Relaxed structures: PdNi7Si8

Biaxial strain was applied to PdNi7Si8 in the (010) plane. Positive strain is tensile. Indices refer to the conventional cell of the ordered crystal (Pm). The atoms and the rest of the lattice relaxed, so that the only stress is the imposed one.

PdNi7Si8 (Pm), -1% biaxial strain in the (010) plane, relaxed in PBE (VASP):
{"group": "Pm", "cell": {"a": 5.64, "b": 3.405, "c": 10.433, "beta": 90.16}, "sites": [["Ni", "1a", 0.1894, 0, 0.0042], ["Ni", "1a", 0.1939, 0, 0.5027], ["Ni", "1a", 0.3096, 0, 0.7608], ["Ni", "1a", 0.3138, 0, 0.2499], ["Ni", "1b", 0.686, 0.5, 0.7504], ["Ni", "1b", 0.6875, 0.5, 0.242], ["Ni", "1b", 0.8116, 0.5, 0.9955], ["Pd", "1b", 0.8141, 0.5, 0.4967], ["Si", "1a", 0.568, 0, 0.5971], ["Si", "1a", 0.5869, 0, 0.0882], ["Si", "1a", 0.9137, 0, 0.8419], ["Si", "1a", 0.9251, 0, 0.3289], ["Si", "1b", 0.0871, 0.5, 0.1568], ["Si", "1b", 0.0936, 0.5, 0.6679], ["Si", "1b", 0.4038, 0.5, 0.4035], ["Si", "1b", 0.4158, 0.5, 0.9136]]}

PdNi7Si8 (Pm), -0.5% biaxial strain in the (010) plane, relaxed in PBE (VASP):
{"group": "Pm", "cell": {"a": 5.669, "b": 3.38, "c": 10.485, "beta": 90.16}, "sites": [["Ni", "1a", 0.1896, 0, 0.004], ["Ni", "1a", 0.194, 0, 0.5025], ["Ni", "1a", 0.3096, 0, 0.7607], ["Ni", "1a", 0.3135, 0, 0.2495], ["Ni", "1b", 0.6862, 0.5, 0.7504], ["Ni", "1b", 0.6877, 0.5, 0.2424], ["Ni", "1b", 0.8115, 0.5, 0.9957], ["Pd", "1b", 0.8138, 0.5, 0.4969], ["Si", "1a", 0.566, 0, 0.5972], ["Si", "1a", 0.5852, 0, 0.0885], ["Si", "1a", 0.9156, 0, 0.8419], ["Si", "1a", 0.9268, 0, 0.3293], ["Si", "1b", 0.0852, 0.5, 0.1567], ["Si", "1b", 0.0919, 0.5, 0.6675], ["Si", "1b", 0.4054, 0.5, 0.4034], ["Si", "1b", 0.4179, 0.5, 0.9134]]}

PdNi7Si8 (Pm), +0.5% biaxial strain in the (010) plane, relaxed in PBE (VASP):
{"group": "Pm", "cell": {"a": 5.726, "b": 3.327, "c": 10.591, "beta": 90.16}, "sites": [["Ni", "1a", 0.19, 0, 0.0035], ["Ni", "1a", 0.1942, 0, 0.5021], ["Ni", "1a", 0.3095, 0, 0.7606], ["Ni", "1a", 0.313, 0, 0.2488], ["Ni", "1b", 0.6866, 0.5, 0.7505], ["Ni", "1b", 0.6882, 0.5, 0.2432], ["Ni", "1b", 0.8111, 0.5, 0.9961], ["Pd", "1b", 0.8131, 0.5, 0.4973], ["Si", "1a", 0.5622, 0, 0.5973], ["Si", "1a", 0.582, 0, 0.089], ["Si", "1a", 0.9192, 0, 0.8422], ["Si", "1a", 0.9303, 0, 0.3301], ["Si", "1b", 0.0815, 0.5, 0.1563], ["Si", "1b", 0.0886, 0.5, 0.6667], ["Si", "1b", 0.4087, 0.5, 0.4033], ["Si", "1b", 0.4217, 0.5, 0.913]]}

PdNi7Si8 (Pm), +1% biaxial strain in the (010) plane, relaxed in PBE (VASP):
{"group": "Pm", "cell": {"a": 5.754, "b": 3.299, "c": 10.643, "beta": 90.16}, "sites": [["Ni", "1a", 0.1902, 0, 0.0032], ["Ni", "1a", 0.1943, 0, 0.5019], ["Ni", "1a", 0.3094, 0, 0.7605], ["Ni", "1a", 0.3128, 0, 0.2486], ["Ni", "1b", 0.6868, 0.5, 0.7506], ["Ni", "1b", 0.6885, 0.5, 0.2435], ["Ni", "1b", 0.8109, 0.5, 0.9962], ["Pd", "1b", 0.8128, 0.5, 0.4975], ["Si", "1a", 0.5603, 0, 0.5973], ["Si", "1a", 0.5803, 0, 0.0892], ["Si", "1a", 0.921, 0, 0.8424], ["Si", "1a", 0.932, 0, 0.3304], ["Si", "1b", 0.0798, 0.5, 0.156], ["Si", "1b", 0.0868, 0.5, 0.6664], ["Si", "1b", 0.4105, 0.5, 0.4033], ["Si", "1b", 0.4235, 0.5, 0.9128]]}

PdNi7Si8 (Pm), +1% biaxial strain in the (010) plane, other dimensions held, relaxed in PBE (VASP):
{"group": "Pm", "cell": {"a": 5.754, "b": 3.356, "c": 10.643, "beta": 90.16}, "sites": [["Ni", "1a", 0.1907, 0, 0.0032], ["Ni", "1a", 0.1952, 0, 0.5016], ["Ni", "1a", 0.3088, 0, 0.7602], ["Ni", "1a", 0.312, 0, 0.2486], ["Ni", "1b", 0.6873, 0.5, 0.7509], ["Ni", "1b", 0.6888, 0.5, 0.2434], ["Ni", "1b", 0.8102, 0.5, 0.9964], ["Pd", "1b", 0.8128, 0.5, 0.4976], ["Si", "1a", 0.5629, 0, 0.5976], ["Si", "1a", 0.582, 0, 0.0894], ["Si", "1a", 0.919, 0, 0.8426], ["Si", "1a", 0.93, 0, 0.3305], ["Si", "1b", 0.0815, 0.5, 0.156], ["Si", "1b", 0.0887, 0.5, 0.6665], ["Si", "1b", 0.4087, 0.5, 0.4029], ["Si", "1b", 0.4213, 0.5, 0.9126]]}
